Relaxed structures: Y2Al2GeSi

Biaxial strain was applied to Y2Al2GeSi in the (100) plane. Positive strain is tensile. Indices refer to the conventional cell of the ordered crystal (C2/m). The atoms and the rest of the lattice relaxed, so that the only stress is the imposed one.

Y2Al2GeSi (C2/m), -1.5% biaxial strain in the (100) plane, relaxed in PBE:
{"group": "C2/m", "cell": {"a": 15.447, "b": 3.975, "c": 10.241, "beta": 131.47}, "sites": [["Al", "2a", 0, 0, 0], ["Al", "2d", 0, 0.5, 0.5], ["Al", "4i", 0.2471, 0.5, 0.7437], ["Ge", "4i", 0.1261, 0.5, 0.024], ["Si", "4i", 0.1242, 0, 0.524], ["Y", "4i", 0.1235, 0, 0.8147], ["Y", "4i", 0.1263, 0.5, 0.3216]]}

Y2Al2GeSi (C2/m), +1.5% biaxial strain in the (100) plane, relaxed in PBE:
{"group": "C2/m", "cell": {"a": 15.558, "b": 4.096, "c": 10.553, "beta": 132.66}, "sites": [["Al", "2a", 0, 0, 0], ["Al", "2d", 0, 0.5, 0.5], ["Al", "4i", 0.2477, 0.5, 0.7439], ["Ge", "4i", 0.1256, 0.5, 0.0207], ["Si", "4i", 0.1246, 0, 0.5225], ["Y", "4i", 0.1236, 0, 0.8123], ["Y", "4i", 0.1263, 0.5, 0.32]]}

Y2Al2GeSi (C2/m), +3% biaxial strain in the (100) plane, relaxed in PBE:
{"group": "C2/m", "cell": {"a": 15.624, "b": 4.157, "c": 10.709, "beta": 133.22}, "sites": [["Al", "2a", 0, 0, 0], ["Al", "2d", 0, 0.5, 0.5], ["Al", "4i", 0.248, 0.5, 0.7439], ["Ge", "4i", 0.1253, 0.5, 0.0192], ["Si", "4i", 0.1247, 0, 0.5218], ["Y", "4i", 0.1236, 0, 0.811], ["Y", "4i", 0.1263, 0.5, 0.3192]]}

Y2Al2GeSi (C2/m), +3% biaxial strain in the (100) plane, other dimensions held, relaxed in PBE:
{"group": "C2/m", "cell": {"a": 15.708, "b": 4.157, "c": 10.709, "beta": 132.93}, "sites": [["Al", "2a", 0, 0, 0], ["Al", "2d", 0, 0.5, 0.5], ["Al", "4i", 0.2477, 0.5, 0.7436], ["Ge", "4i", 0.1254, 0.5, 0.0195], ["Si", "4i", 0.1247, 0, 0.5217], ["Y", "4i", 0.1236, 0, 0.8106], ["Y", "4i", 0.1263, 0.5, 0.319]]}
